Computed properties of C18H10F2N2Te4 (P-1)

This crystal was modelled from C18H10F2N2O4 (P-1) by replacing O by Te.

r2SCAN+D3(BJ): meta-GGA DFT (our DFT code), gave the structure

Computing times, on virtual CPUs of a shared AMD EPYC server
Method | k-points | One run
r2SCAN+D3(BJ) (our DFT code) | 9×4×3 | 4.2 min on 2 CPUs
r2SCAN+D3(BJ) (VASP) | 9×4×3 | not given
r2SCAN (our DFT code) | 9×4×3 | 1.7 min on 2 CPUs
r2SCAN-L (VASP) | 9×4×3 | not given
One run is the wall time to compute the 36-atom cell from scratch, at fixed geometry with those k-points, plus any analysis of its bands, orbitals and charges, which differs between methods.

An atom moved by 1.2 Å as the cell relaxed, so its bonds may not be those that it was built with. The cell's proportions changed by 43% as it relaxed. The formation energy's elemental references include diamond-cubic C.

Triclinic, P-1 (No. 2), with a = 4.433 Å, b = 7.781 Å, c = 13.469 Å, α = 87.9°, β = 80.9°, γ = 77.8°
H 2i (0.149, 0.170, 0.9306), 2i (0.311, 0.053, 0.0917), 2i (0.999, 0.174, 0.2533), 2i (0.531, 0.414, 0.2519), 2i (0.218, 0.622, 0.1546)
C 2i (0.203, 0.095, 0.4504), 2i (0.013, 0.165, 0.5381), 2i (0.803, 0.067, 0.5889), 2i (0.587, 0.432, 0.0917), 2i (0.239, 0.639, 0.0000), 2i (0.019, 0.225, 0.0012), 2i (0.107, 0.158, 0.0921), 2i (0.934, 0.227, 0.1823), 2i (0.674, 0.362, 0.1822)
N 2i (0.331, 0.567, 0.0885)
Te 2i (0.094, 0.395, 0.5997), 2i (0.481, 0.161, 0.7179)
F 2i (0.406, 0.188, 0.4017)

Property | r2SCAN+D3(BJ)
Formation energy (eV/atom) | −0.040
Volume per atom (Å³) | 12.45

It has no band gap in r2SCAN+D3(BJ). The hybrid HSE06+D3(BJ) in the program VASP has no result, as it failed a test of convergence.